Relaxed structures: Zr2AlSi2

In Zr2AlSi2, one Al atom in 6 was replaced by Zn or Ga. All runs used one cell of 30 atoms, in which the atoms and the lattice relaxed.

Zr2AlSi2 (P-1), relaxed in r2SCAN:
{"group": "P-1", "cell": {"a": 5.234, "b": 5.326, "c": 7.253, "alpha": 103.18, "beta": 90.03, "gamma": 119.38}, "sites": [["Al", "2i", 0.3146, 0.0001, 0.7501], ["Si", "2i", 0.2273, 0.7241, 0.0021], ["Si", "2i", 0.4968, 0.7244, 0.502], ["Zr", "2i", 0.0134, 0.2985, 0.6463], ["Zr", "2i", 0.2852, 0.2984, 0.1466]]}

Zr2AlSi2 (P-1), relaxed in PBEsol:
{"group": "P-1", "cell": {"a": 5.208, "b": 5.295, "c": 7.21, "alpha": 103.36, "beta": 90.01, "gamma": 119.42}, "sites": [["Al", "2i", 0.3077, 0.0002, 0.7501], ["Si", "2i", 0.2283, 0.7257, 0.0034], ["Si", "2i", 0.4974, 0.7259, 0.5033], ["Zr", "2i", 0.0139, 0.3002, 0.6463], ["Zr", "2i", 0.2864, 0.3002, 0.1465]]}

Zn substituting for Al in Zr2AlSi2 (P-1), 1 in 6, relaxed in r2SCAN:
30
Lattice="-2.7474 -2.617 -6.9917 1.8881 5.2335 -6.9844 4.6401 -7.8531 0.0061" pbc="T T T"
Al 3.307 -3.59 -12.224
Zr 1.724 -0.713 -11.501
Si 1.545 -3.331 -10.466
Si -0.513 0.706 -10.494
Si 1.559 1.926 -10.441
Zr 3.934 -4.53 -9.456
Zr -0.687 -1.9 -9.468
Al 2.361 -6.883 -8.732
Al 2.362 -1.658 -8.73
Zr 0.792 -4.526 -8.007
Zr 5.413 -1.9 -8
Zr 0.776 0.694 -8.009
Si 0.6 -7.146 -6.97
Si 5.263 -4.53 -6.985
Si 3.181 -3.33 -6.995
Si 0.601 -1.92 -6.973
Si -1.469 -0.712 -7.011
Si 3.167 1.924 -7.018
Zr 2.996 -5.949 -5.958
Zr 2.993 -0.716 -5.957
Zr -1.639 -3.329 -5.946
Al 1.417 -3.586 -5.229
Al 1.421 1.655 -5.249
Zr 4.482 -3.332 -4.515
Zr -0.159 -0.708 -4.536
Si 2.234 -7.155 -3.505
Si 4.305 -5.946 -3.475
Si 2.211 -1.915 -3.486
Zr 2.06 -4.543 -2.469
Zn 0.472 -1.607 -1.746

Zn substituting for Al in Zr2AlSi2 (P-1), 1 in 6, relaxed in PBEsol:
30
Lattice="-2.7203 -2.6029 -6.9384 1.8862 5.2074 -6.9385 4.6109 -7.8129 0.0003" pbc="T T T"
Al 3.302 -3.604 -12.143
Zr 1.722 -0.709 -11.423
Si 1.553 -3.312 -10.386
Si -0.499 0.702 -10.428
Si 1.569 1.919 -10.361
Zr 3.931 -4.503 -9.395
Zr -0.665 -1.891 -9.397
Al 2.359 -6.812 -8.673
Al 2.36 -1.615 -8.672
Zr 0.79 -4.5 -7.95
Zr 5.386 -1.891 -7.954
Zr 0.776 0.694 -7.954
Si 3.167 -3.311 -6.958
Si -1.453 -0.706 -6.967
Si 3.153 1.918 -6.983
Si 0.61 -7.11 -6.913
Si 5.246 -4.507 -6.937
Si 0.612 -1.91 -6.916
Zr 2.993 -5.918 -5.921
Zr -1.614 -3.312 -5.905
Zr 2.99 -0.713 -5.919
Al 1.416 -3.6 -5.194
Al 1.42 1.614 -5.214
Zr 4.454 -3.316 -4.489
Zr -0.157 -0.705 -4.501
Si 2.22 -7.118 -3.493
Si 2.197 -1.906 -3.47
Si 4.287 -5.913 -3.448
Zr 2.057 -4.517 -2.454
Zn 0.472 -1.574 -1.734

Ga substituting for Al in Zr2AlSi2 (P-1), 1 in 6, relaxed in r2SCAN:
30
Lattice="-2.7331 -2.6181 -6.9939 1.9022 5.2352 -6.9959 4.6431 -7.8579 -0.004" pbc="T T T"
Al 3.336 -3.596 -12.245
Zr 1.749 -0.718 -11.52
Si 1.579 -3.332 -10.48
Si -0.496 0.705 -10.507
Si 1.581 1.911 -10.466
Zr 3.965 -4.531 -9.471
Zr -0.665 -1.9 -9.479
Al 2.383 -6.885 -8.746
Al 2.382 -1.655 -8.745
Zr 0.802 -4.528 -8.022
Zr 5.429 -1.903 -8.015
Zr 0.794 0.7 -8.023
Si 0.619 -7.149 -6.981
Si 5.256 -4.546 -6.981
Si 3.188 -3.334 -7.011
Si 0.618 -1.918 -6.982
Si -1.454 -0.709 -7.011
Si 3.18 1.91 -7.025
Zr 3.005 -5.957 -5.968
Zr -1.63 -3.335 -5.962
Zr 3.011 -0.72 -5.973
Al 1.43 1.643 -5.254
Al 1.426 -3.593 -5.244
Zr 4.495 -3.339 -4.529
Zr -0.147 -0.717 -4.526
Si 2.242 -7.157 -3.513
Si 4.316 -5.949 -3.487
Si 2.244 -1.925 -3.518
Zr 2.066 -4.538 -2.476
Ga 0.477 -1.546 -1.748

Ga substituting for Al in Zr2AlSi2 (P-1), 1 in 6, relaxed in PBEsol:
30
Lattice="-2.7051 -2.6047 -6.9411 1.9009 5.211 -6.9511 4.6124 -7.8195 -0.0099" pbc="T T T"
Al 3.333 -3.612 -12.165
Zr 1.747 -0.715 -11.443
Si 1.588 -3.313 -10.4
Si -0.481 0.702 -10.443
Si 1.592 1.905 -10.386
Zr 3.963 -4.505 -9.411
Zr -0.641 -1.89 -9.41
Al 2.381 -6.815 -8.688
Al 2.38 -1.611 -8.688
Zr 0.798 -4.503 -7.967
Zr 5.399 -1.892 -7.969
Zr 0.793 0.7 -7.969
Si 3.174 -3.315 -6.976
Si -1.439 -0.703 -6.969
Si 3.164 1.904 -6.992
Si 0.63 -7.115 -6.923
Si 5.239 -4.524 -6.933
Si 0.63 -1.907 -6.925
Zr 3.003 -5.927 -5.931
Zr -1.602 -3.319 -5.921
Zr 3.009 -0.717 -5.936
Al 1.424 -3.61 -5.21
Al 1.429 1.6 -5.219
Zr 4.464 -3.323 -4.504
Zr -0.147 -0.715 -4.491
Si 2.227 -7.122 -3.501
Si 4.297 -5.917 -3.46
Si 2.228 -1.917 -3.504
Zr 2.063 -4.514 -2.461
Ga 0.477 -1.507 -1.736
